Hexagonal TaNb5C6 from first principles

TaNb5C6 was derived from TaN (P-62m) by replacing 83.3% of the Ta by Nb in an ordered pattern, then replacing N by C.

We optimised the atoms and lattice with plane-wave r2SCAN in VASP, keeping the symmetry. For comparison we relaxed it with PBEsol (VASP) and the machine-learned potential MACE-MPA-0.

Computing times, on virtual CPUs of a shared server
Method | k-points | One run
r2SCAN (VASP) | 7×7×6 | not given
r2SCAN (GPAW) | 7×7×6 | 24 min on 8 CPUs
PBEsol (VASP) | 7×7×6 | not given
SCAN (VASP) | 7×7×6 | not given
MACE-MPA-0 | n/a | under 1 s on 1 CPU
One run is the wall time to compute the 12-atom cell from scratch, at fixed geometry with those k-points, plus any analysis of its bands, orbitals and charges, which differs between methods.

The density of states is a broadened average over interpolated bands, and can be 20% or more from the value at the Fermi level itself. The formation energy's elemental references include diamond-cubic C.

data_TaNb5C6
_symmetry_space_group_name_H-M 'P-6'
_symmetry_Int_Tables_number 174
_cell_length_a 5.314
_cell_length_b 5.314
_cell_length_c 5.997
_cell_angle_alpha 90
_cell_angle_beta 90
_cell_angle_gamma 120
loop_
_atom_site_label
_atom_site_fract_x
_atom_site_fract_y
_atom_site_fract_z
C1 0.4035 0.0003 0.2529
Nb1 0 0 0.2343
Nb2 0.3333 0.6667 0
Nb3 0.3333 0.6667 0.5
Nb4 0.6667 0.3333 0
Ta1 0.6667 0.3333 0.5

Property | r2SCAN | PBEsol | MACE-MPA-0
Formation energy (eV/atom) | −0.214 | −0.130 | −0.087
Volume per atom (Å³) | 12.22 | 11.92 | 12.45
Bulk modulus (GPa) | n/a | n/a | 264
Density of states within 0.4 eV of E_F (states/eV per atom) | 0.49 | 0.55 | n/a

It has no band gap in r2SCAN, and the states at the Fermi level are mainly Nb d.

At 0 K, MACE-MPA-0 finds no imaginary vibration in a supercell of 48 atoms.